Relaxed structures: PdAu12Ag3

One point defect at a time was put into PdAu12Ag3: Ag vacancy (site 1 of 2); Au vacancy (site 5 of 5). The perfect cell has 32 atoms. Its lattice was held, and the atoms relaxed.

A neutral Ag vacancy (site 1 of 2) in PdAu12Ag3 (P4/mmm), 32-atom cell, relaxed in r2SCAN:
{"group": "I4/mmm", "cell": {"a": 5.82, "c": 32.652}, "sites": [["Ag", "2b", 0, 0, 0.5], ["Ag", "4e", 0, 0, 0.1255], ["Ag", "4e", 0, 0, 0.375], ["Au", "4c", 0, 0.5, 0], ["Au", "4d", 0, 0.5, 0.25], ["Au", "8g", 0, 0.5, 0.1244], ["Au", "16m", 0.2459, 0.2459, 0.0611], ["Au", "16m", 0.2495, 0.2495, 0.3118], ["Pd", "4e", 0, 0, 0.2499]]}

A neutral Ag vacancy (site 1 of 2) in PdAu12Ag3 (P4/mmm), 32-atom cell, relaxed in PBEsol:
{"group": "I4/mmm", "cell": {"a": 5.772, "c": 32.181}, "sites": [["Ag", "2b", 0, 0, 0.5], ["Ag", "4e", 0, 0, 0.1252], ["Ag", "4e", 0, 0, 0.3751], ["Au", "4c", 0, 0.5, 0], ["Au", "4d", 0, 0.5, 0.25], ["Au", "8g", 0, 0.5, 0.1244], ["Au", "16m", 0.2461, 0.2461, 0.0612], ["Au", "16m", 0.2497, 0.2497, 0.3119], ["Pd", "4e", 0, 0, 0.2499]]}

A neutral Au vacancy (site 5 of 5) in PdAu12Ag3 (P4/mmm), 32-atom cell, relaxed in r2SCAN:
31
Lattice="-4.1155 4.1155 0 -4.1155 -4.1155 0 0 4.1155 16.3259" pbc="T T T"
Au -6.166 -2.058 0.015
Au -2.065 -2.058 0.015
Pd -4.116 -0.004 0.019
Pd 0 0.004 0.019
Au -4.116 -2.058 2.048
Au -6.173 0 2.044
Au -2.058 0 2.044
Au -4.116 2.058 1.994
Ag -4.116 -0.04 4.098
Au -6.183 2.058 4.116
Au -2.048 2.058 4.116
Ag -4.116 4.155 4.098
Au -6.173 0 6.106
Au -2.058 0 6.106
Au -4.116 2.058 6.111
Ag -4.116 -0.051 8.105
Au -6.173 2.058 8.105
Au -2.058 2.058 8.105
Ag -4.116 4.167 8.105
Au -4.116 2.058 10.228
Au -6.173 4.116 10.17
Au -2.058 4.116 10.17
Au -4.116 6.173 10.167
Ag -4.116 -0.005 12.264
Au -6.18 2.058 12.256
Au -2.051 2.058 12.256
Ag -4.116 4.121 12.264
Au -4.116 2.058 14.324
Au -6.173 4.116 14.328
Au -2.058 4.116 14.328
Au -4.116 6.173 14.333

A neutral Au vacancy (site 5 of 5) in PdAu12Ag3 (P4/mmm), 32-atom cell, relaxed in PBEsol:
31
Lattice="-4.0814 4.0814 0 -4.0814 -4.0814 0 0 4.0814 16.0904" pbc="T T T"
Au -6.116 -2.041 0.016
Au -2.047 -2.041 0.016
Pd -4.081 -0.003 0.019
Pd -4.081 4.084 0.019
Au -4.081 -2.041 2.02
Au -6.122 0 2.018
Au -2.041 0 2.018
Au -4.081 2.041 1.98
Ag -4.081 -0.039 4.044
Ag -4.081 4.12 4.044
Au -6.132 2.041 4.056
Au -2.03 2.041 4.056
Au -6.122 0 6.02
Au -2.041 0 6.02
Au -4.081 2.041 6.022
Ag -4.081 -0.048 7.987
Au -6.124 2.041 7.989
Au -2.039 2.041 7.989
Ag -4.081 4.129 7.987
Au -6.122 4.081 10.023
Au -2.041 4.081 10.023
Au -4.081 6.122 10.023
Au -4.081 2.041 10.068
Ag -4.081 -0.003 12.083
Au -6.129 2.041 12.076
Au -2.034 2.041 12.076
Ag -4.081 4.085 12.083
Au -4.081 2.041 14.113
Au -6.122 4.081 14.116
Au -2.041 4.081 14.116
Au -4.081 6.122 14.123
